Computed properties of Sc4AuAg3 (P4/mmm)

This crystal was derived from Sc4IrAg3 (P4/mmm) by replacing Ir by Au.

Structure relaxed by r2SCAN in our DFT code. Relaxed separately: PBEsol (our DFT code).

Computing times, on virtual CPUs of a shared AMD EPYC server
Method | k-points | One run
r2SCAN (our DFT code) | 12×12×3 | 53 s on 1 CPU
PBEsol (our DFT code) | 12×12×3 | 37 s on 1 CPU
MS0 (VASP) | 12×12×3 | not given
r2SCAN+SOC (our DFT code) | 12×12×3 | 78 s on 6 CPUs
HSE06 (our DFT code) | 10×10×3 | 38 s on 8 CPUs
One run is the wall time to compute the 8-atom cell from scratch, at fixed geometry with those k-points, plus any analysis of its bands, orbitals and charges, which differs between methods.

The resistivity is only the part that phonons cause in a perfect, ordered crystal, by the Boltzmann equation with harmonic phonons and no thermal expansion. In tests, half of 74 compounds measured 1.1 to 2 times r2SCAN's value, or 1.2 to 2.1 times PBEsol's, in part from their defects. A quarter measured more, carbides often several times as much, and a few about a third less than was computed. Spin-orbit coupling is left out, and can matter with Au: in tests with Ta, W, Re, Ir and Pt, leaving it out put the resistivity 4 to 36% low. The mean over directions is the inverse of the mean conductivity, and is near a polycrystal's value.

data_Sc4AuAg3
_symmetry_space_group_name_H-M 'P4/mmm'
_symmetry_Int_Tables_number 123
_cell_length_a 3.411
_cell_length_b 3.411
_cell_length_c 13.599
_cell_angle_alpha 90
_cell_angle_beta 90
_cell_angle_gamma 90
loop_
_atom_site_label
_atom_site_fract_x
_atom_site_fract_y
_atom_site_fract_z
Sc1 0 0 0.1218
Sc2 0 0 0.3741
Ag1 0.5 0.5 0.5
Ag2 0.5 0.5 0.2493
Au1 0.5 0.5 0

At 0 K, r2SCAN finds an imaginary vibration in a supercell of 400 atoms, which may only come from too few k-points, though PBEsol finds no imaginary vibration in a supercell of 256 atoms.

Property | r2SCAN | PBEsol
Formation energy (eV/atom) | −0.439 | −0.441
Volume per atom (Å³) | 19.77 | 19.22
Resistivity from phonons at 300 K (mean over directions), in μΩ cm | n/a | 29.6
Bulk modulus (GPa) | n/a | 98

It has no band gap in r2SCAN, and the states at the Fermi level are mainly Sc d. It has none in HSE06 either. MS0 in the program VASP disagrees on the formation energy, giving −0.570 eV/atom.